Relaxed structures: HgZn7Se4S4

Biaxial strain was applied to HgZn7Se4S4 in the (001) plane. Positive strain is tensile. Indices refer to the conventional cell of the ordered crystal (Pm). The atoms and the rest of the lattice relaxed, so that the only stress is the imposed one.

HgZn7Se4S4 (Pm), -1% biaxial strain in the (001) plane, relaxed in PBE (VASP):
{"group": "Pm", "cell": {"a": 6.858, "b": 3.952, "c": 13.189, "beta": 90.14}, "sites": [["Hg", "1b", 0.1721, 0.5, 0.5009], ["S", "1a", 0.3377, 0, 0.9405], ["S", "1a", 0.3553, 0, 0.4258], ["S", "1a", 0.6623, 0, 0.6868], ["S", "1a", 0.6678, 0, 0.1837], ["Se", "1b", 0.167, 0.5, 0.7012], ["Se", "1b", 0.1678, 0.5, 0.1847], ["Se", "1b", 0.8128, 0.5, 0.4318], ["Se", "1b", 0.8306, 0.5, 0.937], ["Zn", "1a", 0.347, 0, 0.2482], ["Zn", "1a", 0.3472, 0, 0.7611], ["Zn", "1a", 0.6569, 0, 0.5056], ["Zn", "1a", 0.6591, 0, 0.0049], ["Zn", "1b", 0.1759, 0.5, 0.9963], ["Zn", "1b", 0.8174, 0.5, 0.7487], ["Zn", "1b", 0.8233, 0.5, 0.2428]]}

HgZn7Se4S4 (Pm), +1% biaxial strain in the (001) plane, relaxed in PBE (VASP):
{"group": "Pm", "cell": {"a": 6.997, "b": 4.032, "c": 13.032, "beta": 90.17}, "sites": [["Hg", "1b", 0.1723, 0.5, 0.4975], ["S", "1a", 0.3373, 0, 0.9413], ["S", "1a", 0.3562, 0, 0.4275], ["S", "1a", 0.6613, 0, 0.6885], ["S", "1a", 0.6688, 0, 0.1849], ["Se", "1b", 0.1656, 0.5, 0.7017], ["Se", "1b", 0.1689, 0.5, 0.1865], ["Se", "1b", 0.8127, 0.5, 0.4336], ["Se", "1b", 0.8305, 0.5, 0.9388], ["Zn", "1a", 0.3446, 0, 0.7589], ["Zn", "1a", 0.3488, 0, 0.2469], ["Zn", "1a", 0.6574, 0, 0.5051], ["Zn", "1a", 0.6585, 0, 0.0033], ["Zn", "1b", 0.1763, 0.5, 0.9954], ["Zn", "1b", 0.8168, 0.5, 0.7481], ["Zn", "1b", 0.824, 0.5, 0.242]]}

HgZn7Se4S4 (Pm), +2% biaxial strain in the (001) plane, relaxed in PBE (VASP):
{"group": "Pm", "cell": {"a": 7.066, "b": 4.072, "c": 12.952, "beta": 90.16}, "sites": [["Hg", "1b", 0.1719, 0.5, 0.4961], ["S", "1a", 0.3378, 0, 0.9417], ["S", "1a", 0.3558, 0, 0.4282], ["S", "1a", 0.6625, 0, 0.6892], ["S", "1a", 0.6676, 0, 0.1853], ["Se", "1b", 0.1668, 0.5, 0.7022], ["Se", "1b", 0.1678, 0.5, 0.1873], ["Se", "1b", 0.8123, 0.5, 0.4345], ["Se", "1b", 0.8312, 0.5, 0.9396], ["Zn", "1a", 0.3455, 0, 0.758], ["Zn", "1a", 0.3477, 0, 0.2462], ["Zn", "1a", 0.6566, 0, 0.5047], ["Zn", "1a", 0.6585, 0, 0.0023], ["Zn", "1b", 0.1775, 0.5, 0.9951], ["Zn", "1b", 0.8185, 0.5, 0.7479], ["Zn", "1b", 0.822, 0.5, 0.2417]]}

HgZn7Se4S4 (Pm), +2% biaxial strain in the (001) plane, other dimensions held, relaxed in PBE (VASP):
{"group": "Pm", "cell": {"a": 7.066, "b": 4.072, "c": 13.11, "beta": 90.16}, "sites": [["Hg", "1b", 0.1721, 0.5, 0.497], ["S", "1a", 0.3379, 0, 0.9412], ["S", "1a", 0.3557, 0, 0.4277], ["S", "1a", 0.6623, 0, 0.6886], ["S", "1a", 0.6673, 0, 0.1848], ["Se", "1b", 0.167, 0.5, 0.7016], ["Se", "1b", 0.168, 0.5, 0.1868], ["Se", "1b", 0.8126, 0.5, 0.4339], ["Se", "1b", 0.8311, 0.5, 0.939], ["Zn", "1a", 0.3456, 0, 0.7587], ["Zn", "1a", 0.3475, 0, 0.247], ["Zn", "1a", 0.6566, 0, 0.5047], ["Zn", "1a", 0.6585, 0, 0.003], ["Zn", "1b", 0.1773, 0.5, 0.9957], ["Zn", "1b", 0.8185, 0.5, 0.7483], ["Zn", "1b", 0.8221, 0.5, 0.2421]]}
